Orthorhombic RbAg2Cl3 from first principles

The starting structure is a calculated one, made by putting other elements into a structure from the Materials Project or the Crystallography Open Database and relaxing it with the learned potential PET-OMat.

Method
Our DFT code relaxed the cell in HSE06, with our DFT code's soft PAW datasets, plane waves to 420 eV, Gaussian smearing of 0.02 eV. That geometry also served for SCAN+rVV10 (VASP). A copy was also relaxed with r2SCAN (our DFT code) and the machine-learned potential MACE-MPA-0+D3(BJ).

Computing times, on virtual CPUs of a shared AMD EPYC server
Method | k-points | One run
HSE06 (our DFT code) | 7×7×7 | 84 s on 6 CPUs
r2SCAN (our DFT code) | 7×7×7 | 74 s on 1 CPU
SCAN+rVV10 (VASP) | 7×7×7 | not given
r2SCAN+D3(BJ) (our DFT code) | 7×7×7 | 29 s on 1 CPU
HSEsol (VASP) | 4×4×4 | not given
MACE-MPA-0+D3(BJ) | n/a | under 1 s on 1 CPU
One run is the wall time to compute the 6-atom cell from scratch, at fixed geometry with those k-points, plus any analysis of its bands, orbitals and charges, which differs between methods.

SCAN+rVV10 is the meta-GGA SCAN with nonlocal correlation for dispersion forces. SCAN+rVV10 typically makes a semiconductor's gap 0.8 eV too narrow.

Structure
The crystal is orthorhombic, Immm (No. 71), with a = 4.302 Å, b = 5.647 Å, c = 13.725 Å. Its sites are Cl 2c (0, 0, 1/2), 4j (1/2, 0, 0.1957); Rb 2a (0, 0, 0); Ag 4i (0, 0, 0.3109). Rb has 8 Cl at 3.44 to 3.55 Å; Ag has 5 Cl at 2.60 to 2.82 Å.

Stability
At 0 K, PBEsol in our DFT code finds no imaginary vibration at the zone centre.

Properties
Property | Method and value
Band gap (eV) | HSE06 gives 2.95, r2SCAN gives 1.91, SCAN+rVV10 gives 1.83
Formation energy (eV/atom) | HSE06 gives −1.105, r2SCAN gives −1.174, MACE-MPA-0+D3(BJ) gives −1.095
Volume per atom (Å³) | HSE06 gives 27.78, r2SCAN gives 26.73, MACE-MPA-0+D3(BJ) gives 26.36
Bulk modulus (GPa) | MACE-MPA-0+D3(BJ) gives 25
Harmonic-mean electron mass (m_e) | r2SCAN gives 0.375, SCAN+rVV10 gives 0.373
Harmonic-mean hole mass (m_e) | r2SCAN gives 1.09, SCAN+rVV10 gives 1.12
Shear modulus (GPa) | MACE-MPA-0+D3(BJ) gives 8

In HSE06 the gap is indirect.